Relaxed structures: PdNiSi2

Films of PdNiSi2 with (010) faces were cut to different thicknesses. Each has the bulk's composition, and bare surfaces. Indices refer to the conventional cell of the ordered crystal (Pmc21). The in-plane lattice was held at the bulk's, and all atoms relaxed.

The (010) surface of PdNiSi2 (Pmc21), 5.8 Å film, relaxed in PBEsol (VASP):
8
Lattice="5.3462 0 0 0 3.3756 0 0 0 18.052" pbc="T T F"
Pd 5.195 1.688 6.676
Si 3.618 0 7.226
Si 1.774 1.688 8.079
Ni 0.105 0 8.693
Ni 2.778 0 9.359
Si 4.447 1.688 9.973
Si 0.945 0 10.826
Pd 2.522 1.688 11.376

The (010) surface of PdNiSi2 (Pmc21), 11.7 Å film, relaxed in PBEsol (VASP):
16
Lattice="5.3462 0 0 0 3.3756 0 0 0 23.8907" pbc="T T F"
Pd 5.169 1.688 6.696
Si 3.577 0 7.219
Si 1.759 1.688 8.075
Ni 0.082 0 8.7
Ni 2.745 0 9.375
Si 4.396 1.688 9.882
Si 0.97 0 10.811
Pd 2.686 1.688 11.577
Pd 0.013 1.688 12.314
Si 3.643 0 13.08
Si 1.723 1.688 14.009
Ni 0.072 0 14.516
Ni 2.755 0 15.19
Si 4.433 1.688 15.815
Si 0.904 0 16.671
Pd 2.496 1.688 17.195

The (010) surface of PdNiSi2 (Pmc21), 17.5 Å film, relaxed in PBEsol (VASP):
24
Lattice="5.3462 0 0 0 3.3756 0 0 0 29.7294" pbc="T T F"
Pd 5.162 1.688 6.703
Si 3.568 0 7.224
Si 1.756 1.688 8.077
Ni 0.074 0 8.708
Ni 2.731 0 9.376
Si 4.385 1.688 9.884
Si 0.958 0 10.821
Pd 2.675 1.688 11.568
Pd 0.001 1.688 12.331
Si 3.626 0 13.077
Si 1.728 1.688 13.997
Ni 0.065 0 14.524
Ni 2.738 0 15.205
Si 4.401 1.688 15.733
Si 0.953 0 16.653
Pd 2.674 1.688 17.398
Pd 0.002 1.688 18.161
Si 3.631 0 18.909
Si 1.712 1.688 19.846
Ni 0.058 0 20.353
Ni 2.747 0 21.021
Si 4.429 1.688 21.652
Si 0.895 0 22.505
Pd 2.489 1.688 23.026
